Monoclinic MgHgS2 from first principles

MgHgS2 was modelled from CdHgS2 (P21/m) by replacing Cd by Mg.

Structure relaxed by r2SCAN+rVV10 in the program VASP. Also run on that structure: the hybrid HSE06 (VASP) and GLLB-SC (GPAW). Relaxed separately: rev-vdW-DF2 (VASP).

Computing times, on virtual CPUs of a shared Intel Xeon server
Method | k-points | One run
r2SCAN+rVV10 (VASP) | 4×6×3 | not given
rev-vdW-DF2 (VASP) | 4×6×3 | not given
GLLB-SC (GPAW) | 4×6×3 | 2.2 min on 2 CPUs
HSE06 (VASP) | 3×4×2 | not given
HSEsol (VASP) | 3×4×2 | not given
One run is the wall time to compute the 8-atom cell from scratch, at fixed geometry with those k-points, plus any analysis of its bands, orbitals and charges, which differs between methods. Semilocal runs correct the energies, forces and stresses of HSE06 (VASP) and HSEsol (VASP) for a coarse k-mesh, and a single run's time leaves them out.

A machine-learned potential finds that this structure, once disturbed, distorts and gains at least 70 meV per atom. Spin-orbit coupling is left out of the properties listed below, though the crystal holds Hg. The formation energy's elemental references include the S8 molecule. The HSE06 k-mesh is coarse, which can put its gap about 0.05 eV off.

Monoclinic, P21/m (No. 11), with a = 6.184 Å, b = 4.057 Å, c = 7.979 Å, β = 93.4°
S 2e (0.759, 1/4, 0.107), 2e (0.307, 3/4, 0.384)
Mg 2e (0.509, 1/4, 0.326)
Hg 2e (0.037, 1/4, 0.792)

Mg has 4 S at 2.40 to 2.52 Å; Hg has 3 S at 2.48 to 2.50 Å.

Property | Method and value
Band gap (eV) | r2SCAN+rVV10 gives 1.60, HSE06 gives 2.22, rev-vdW-DF2 gives 1.14, GLLB-SC gives 2.50
Formation energy (eV/atom) | r2SCAN+rVV10 gives −0.856, rev-vdW-DF2 gives −0.774
Volume per atom (Å³) | r2SCAN+rVV10 gives 24.98, rev-vdW-DF2 gives 25.24
Harmonic-mean electron mass (m_e) | r2SCAN+rVV10 gives 0.230, HSE06 gives 0.239, rev-vdW-DF2 gives 0.203, GLLB-SC gives 0.259
Harmonic-mean hole mass (m_e) | r2SCAN+rVV10 gives 0.46, HSE06 gives 0.50, rev-vdW-DF2 gives 0.40, GLLB-SC gives 0.52

In r2SCAN+rVV10 the gap is direct; the valence edge is mainly S p. HLE16 in the program VASP disagrees on the harmonic-mean electron mass, giving 0.367 m_e.